Relaxed structures: GaAlSb2

In GaAlSb2, every Al atom was replaced by B or In. Each began in the structure of GaAlSb2, and the atoms and the lattice relaxed within its symmetry.

GaBSb2 (Cm), unstable to distortion according to a learned potential, relaxed in PBE (VASP):
{"group": "Cm", "cell": {"a": 6.176, "b": 5.006, "c": 5.675, "beta": 111.13}, "sites": [["B", "2a", 0.0412, 0, 0.554], ["Ga", "2a", 0.227, 0.5, 0.1874], ["Sb", "2a", 0.0598, 0, 0.9711], ["Sb", "2a", 0.422, 0, 0.5375]]}

GaInSb2 (Cm), relaxed in PBE (VASP):
{"group": "Cm", "cell": {"a": 6.527, "b": 5.714, "c": 6.443, "beta": 118.53}, "sites": [["Ga", "2a", 0.4955, 0, 0.1091], ["In", "2a", 0.0086, 0.5, 0.6413], ["Sb", "2a", 0.0202, 0, 0.0256], ["Sb", "2a", 0.4757, 0.5, 0.474]]}
